Crystal record: La12Ag2AuZn6Al3 (C2/m)

La12Ag2AuZn6Al3 was modelled from La4AgZn2Al (R-3m) by rearranging the Al and Ag atoms into a pattern of space group C2/m, then replacing 33.3% of the Ag by Au in an ordered pattern.

The geometry is from r2SCAN (our DFT code, 500 eV cutoff) under symmetry constraints. Single-point runs followed with the hybrid HSE06 (our DFT code). Values from PBEsol (our DFT code) and the machine-learned potential PET-OMAD-S follow a separate relaxation.

Computing times, on virtual CPUs of a shared AMD EPYC server
Method | k-points | One run
r2SCAN (our DFT code) | 4×4×4 | 2 min on 4 CPUs
r2SCAN (VASP) | 4×4×4 | not given
PBEsol (our DFT code) | 4×4×4 | 2 min on 4 CPUs
r2SCAN+SOC (our DFT code) | 4×4×4 | 2.6 min on 8 CPUs
OFR2 (VASP) | 4×4×4 | not given
HSE06 (our DFT code) | 4×4×4 | 2 min on 16 CPUs
PET-OMAD-S | n/a | under 1 s on 1 CPU
One run is the wall time to compute the 24-atom cell from scratch, at fixed geometry with those k-points, plus any analysis of its bands, orbitals and charges, which differs between methods.

HSE06 tends to make a metal's bands too wide and its moments too large, so a GGA is often nearer to measurement. The density of states is a broadened average over interpolated bands, and can be 20% or more from the value at the Fermi level itself. A review of the runs doubts the formation energy and volume per atom from PET-OMAD-S, as this method may have relaxed the cell to another structure than the given one.

data_La12Ag2AuZn6Al3
_symmetry_space_group_name_H-M 'C2/m'
_symmetry_Int_Tables_number 12
_cell_length_a 9.248
_cell_length_b 16.091
_cell_length_c 9.25
_cell_angle_alpha 90
_cell_angle_beta 109.08
_cell_angle_gamma 90
loop_
_atom_site_label
_atom_site_fract_x
_atom_site_fract_y
_atom_site_fract_z
Al1 0 0.1656 0.5
Au1 0 0.5 0.5
Zn1 0.2322 0 0.7486
Zn2 0.2412 0.1715 0.2489
Ag1 0 0.3306 0
Al2 0 0 0
La1 0.1334 0 0.3785
La2 0.1231 0.3344 0.3767
La3 0.3744 0.3348 0.1249
La4 0.3754 0 0.1287

Formation energy (eV/atom): r2SCAN gives −0.372, PBEsol gives −0.318, PET-OMAD-S gives −0.407
Volume per atom (Å³): r2SCAN gives 27.10, PBEsol gives 25.78, PET-OMAD-S gives 25.43
Density of states within 0.4 eV of E_F (states/eV per atom): r2SCAN gives 0.86, HSE06 gives 0.73, PBEsol gives 0.90

It has no band gap in r2SCAN. It has none in HSE06 either.

At 0 K, PET-OMAD-S finds a vibration that is very soft or unstable.